Relaxed structures: Pt6GeSi2

The Si and Ge atoms of Pt6GeSi2 were arranged in different patterns on the sites that they share. All patterns used one cell of 18 atoms with 6 of these sites, and the atoms and the lattice relaxed.

Pt6GeSi2 (Cmmm), relaxed in PBEsol (VASP):
{"group": "Cmmm", "cell": {"a": 5.562, "b": 16.707, "c": 6.076}, "sites": [["Ge", "4j", 0, 0.1682, 0.5], ["Pt", "8m", 0.25, 0.25, 0.2376], ["Pt", "16r", 0.2482, 0.4177, 0.2462], ["Si", "2a", 0, 0, 0], ["Si", "2c", 0, 0.5, 0.5], ["Si", "4i", 0, 0.3354, 0]]}

Pt6GeSi2 (Cmcm), relaxed in PBEsol (VASP):
{"group": "Cmcm", "cell": {"a": 6.063, "b": 16.714, "c": 5.568}, "sites": [["Ge", "4c", 0, 0.0824, 0.75], ["Pt", "8e", 0.2384, 0.5, 0], ["Pt", "16h", 0.2445, 0.3323, 0.5012], ["Si", "4c", 0, 0.2478, 0.25], ["Si", "4c", 0, 0.4151, 0.75]]}
